Relaxed structures: Al4Zr2C5

In Al4Zr2C5, one Zr atom in 6 was replaced by Ag, Pb or Bi. All runs used one cell of 33 atoms, in which the atoms and the lattice relaxed.

Ag substituting for Zr in Al4Zr2C5 (R-3m), 1 in 6, relaxed in r2SCAN:
33
Lattice="-5.0252 -2.9013 -0.001 5.0256 -2.902 0.0005 1.6771 0.9683 13.6258" pbc="T T T"
Ag 0.002 0.001 0.212
C 0.001 -3.754 1.396
C -1.772 -1.023 1.395
C 1.775 -1.024 1.397
Zr -3.356 -1.937 2.661
Zr 0.001 -1.926 2.66
Zr 3.358 -1.938 2.66
C -1.674 -2.901 4.1
C 1.676 -2.902 4.1
C 0.001 0.001 4.063
Al 0 -3.85 4.978
Al -1.687 -0.974 4.978
Al 1.691 -0.977 4.979
C -0.002 -3.869 6.917
C -1.669 -0.964 6.917
C 1.674 -0.969 6.918
Al -1.677 -2.899 7.237
Al 1.676 -2.905 7.238
Al 0.005 0.003 7.243
Al -0.009 -3.863 9.083
Al -1.665 -0.961 9.083
Al 1.676 -0.978 9.084
C -1.683 -2.896 9.397
C 1.676 -2.912 9.397
C 0.01 0.006 9.399
Al 1.676 -2.987 11.344
Al -1.748 -2.858 11.343
Al 0.077 0.044 11.345
C -0.041 -3.844 12.162
C 1.676 -1.015 12.162
C -1.633 -0.943 12.163
Zr 0.002 -1.934 13.567
Zr 3.352 -1.934 13.568

Ag substituting for Zr in Al4Zr2C5 (R-3m), 1 in 6, relaxed in PBEsol:
33
Lattice="-5.0104 -2.8927 -0.0008 5.0107 -2.8933 0.0004 1.6717 0.9652 13.5546" pbc="T T T"
Ag 0.002 0.001 0.239
C 0.001 -3.746 1.383
C -1.765 -1.019 1.382
C 1.767 -1.02 1.383
Zr -3.346 -1.932 2.638
Zr 0.001 -1.92 2.636
Zr 3.348 -1.933 2.637
C 0.001 0.001 4.019
C -1.67 -2.892 4.054
C 1.671 -2.893 4.055
Al -0.001 -3.841 4.929
Al -1.681 -0.97 4.929
Al 1.684 -0.973 4.93
C -0.002 -3.858 6.873
C -1.665 -0.961 6.873
C 1.669 -0.966 6.873
Al -1.673 -2.89 7.188
Al 1.671 -2.897 7.188
Al 0.004 0.003 7.195
Al -0.009 -3.851 9.048
Al -1.66 -0.958 9.048
Al 1.671 -0.975 9.049
C -1.678 -2.887 9.356
C 1.671 -2.903 9.357
C 0.009 0.005 9.358
Al 1.671 -2.981 11.308
Al -1.746 -2.848 11.308
Al 0.078 0.045 11.309
C -0.041 -3.833 12.122
C 1.671 -1.012 12.122
C -1.628 -0.94 12.123
Zr 0.001 -1.928 13.505
Zr 3.342 -1.928 13.505

Pb substituting for Zr in Al4Zr2C5 (R-3m), 1 in 6, relaxed in r2SCAN:
33
Lattice="-5.0346 -2.9068 0 5.0347 -2.9068 0 1.6782 0.9689 13.7544" pbc="T T T"
Pb 0 0 0.109
C 0 -3.755 1.405
C -1.783 -1.029 1.405
C 1.783 -1.029 1.405
Zr -3.347 -1.932 2.754
Zr 0 -1.949 2.754
Zr 3.347 -1.932 2.754
C -1.678 -2.907 4.139
C 1.678 -2.907 4.139
C 0 0 4.116
Al 0 -3.869 5.053
Al -1.684 -0.972 5.053
Al 1.684 -0.973 5.053
C 0 -3.877 6.982
C -1.677 -0.968 6.982
C 1.677 -0.969 6.982
Al -1.679 -2.906 7.316
Al 1.678 -2.907 7.316
Al 0.001 0 7.319
Al -0.004 -3.874 9.149
Al -1.674 -0.967 9.149
Al 1.678 -0.973 9.149
C -1.681 -2.905 9.466
C 1.678 -2.91 9.466
C 0.002 0.001 9.467
Al -1.712 -2.888 11.404
Al 1.678 -2.945 11.404
Al 0.033 0.019 11.405
C -0.026 -3.861 12.274
C -1.653 -0.954 12.274
C 1.678 -0.999 12.274
Zr 0 -1.938 13.731
Zr 3.356 -1.938 13.731

Pb substituting for Zr in Al4Zr2C5 (R-3m), 1 in 6, relaxed in PBEsol:
33
Lattice="-5.0202 -2.8984 -0.0001 5.0202 -2.8984 0.0001 1.6737 0.9663 13.6924" pbc="T T T"
Pb 0 0 0.123
C 0 -3.739 1.397
C -1.781 -1.029 1.397
C 1.782 -1.029 1.398
Zr -3.341 -1.929 2.731
Zr 0 -1.938 2.731
Zr 3.341 -1.929 2.731
C -1.673 -2.898 4.105
C 1.673 -2.898 4.105
C 0 0 4.089
Al 0 -3.858 5.005
Al -1.679 -0.969 5.005
Al 1.679 -0.97 5.005
C 0 -3.865 6.943
C -1.672 -0.965 6.943
C 1.673 -0.966 6.943
Al -1.674 -2.898 7.27
Al 1.673 -2.899 7.27
Al 0.001 0 7.273
Al -0.004 -3.862 9.12
Al -1.669 -0.964 9.12
Al 1.673 -0.97 9.12
C -1.676 -2.897 9.429
C 1.674 -2.901 9.429
C 0.002 0.001 9.43
Al -1.708 -2.878 11.377
Al 1.674 -2.939 11.377
Al 0.036 0.021 11.378
C -0.027 -3.849 12.232
C -1.646 -0.95 12.232
C 1.674 -0.998 12.232
Zr 0 -1.932 13.682
Zr 3.347 -1.932 13.682

Bi substituting for Zr in Al4Zr2C5 (R-3m), 1 in 6, relaxed in r2SCAN:
33
Lattice="-5.0534 -2.9176 -0.0001 5.0533 -2.9174 0.0001 1.6847 0.9726 13.7559" pbc="T T T"
Bi 0 0 0.106
C 0 -3.767 1.419
C -1.791 -1.034 1.419
C 1.791 -1.034 1.419
Zr 0 -1.959 2.759
Zr -3.357 -1.938 2.759
Zr 3.357 -1.938 2.759
C -1.685 -2.917 4.148
C 1.684 -2.918 4.148
C 0 0 4.122
Al 0 -3.883 5.052
Al -1.69 -0.976 5.052
Al 1.69 -0.976 5.052
C -0.001 -3.891 6.985
C -1.682 -0.971 6.985
C 1.683 -0.973 6.985
Al -1.686 -2.917 7.316
Al 1.684 -2.919 7.316
Al 0.001 0.001 7.321
Al -0.004 -3.888 9.151
Al -1.68 -0.97 9.151
Al 1.684 -0.977 9.151
C -1.688 -2.915 9.46
C 1.685 -2.922 9.46
C 0.004 0.002 9.462
Al 1.685 -2.952 11.406
Al -1.715 -2.9 11.406
Al 0.031 0.018 11.406
C -0.047 -3.862 12.266
C 1.685 -1.027 12.266
C -1.637 -0.945 12.266
Zr 0 -1.945 13.714
Zr 3.369 -1.945 13.714

Bi substituting for Zr in Al4Zr2C5 (R-3m), 1 in 6, relaxed in PBEsol:
33
Lattice="-5.0401 -2.9099 -0.0002 5.04 -2.9097 0.0001 1.6804 0.9702 13.6856" pbc="T T T"
Bi 0 0 0.114
C 0 -3.752 1.413
C -1.791 -1.034 1.413
C 1.791 -1.034 1.413
Zr -3.351 -1.935 2.736
Zr 0 -1.95 2.736
Zr 3.351 -1.935 2.736
C -1.68 -2.91 4.108
C 1.68 -2.91 4.108
C 0 0 4.084
Al 0 -3.871 5.002
Al -1.687 -0.974 5.002
Al 1.687 -0.974 5.002
C -0.001 -3.881 6.941
C -1.678 -0.969 6.941
C 1.679 -0.97 6.941
Al -1.681 -2.909 7.266
Al 1.68 -2.911 7.266
Al 0.001 0.001 7.271
Al -0.004 -3.878 9.118
Al -1.676 -0.967 9.118
Al 1.68 -0.974 9.118
C -1.683 -2.908 9.418
C 1.68 -2.913 9.418
C 0.004 0.002 9.42
Al -1.712 -2.891 11.371
Al 1.68 -2.947 11.371
Al 0.033 0.019 11.372
C -0.048 -3.851 12.22
C 1.681 -1.026 12.22
C -1.631 -0.942 12.22
Zr 0 -1.94 13.655
Zr 3.36 -1.94 13.655
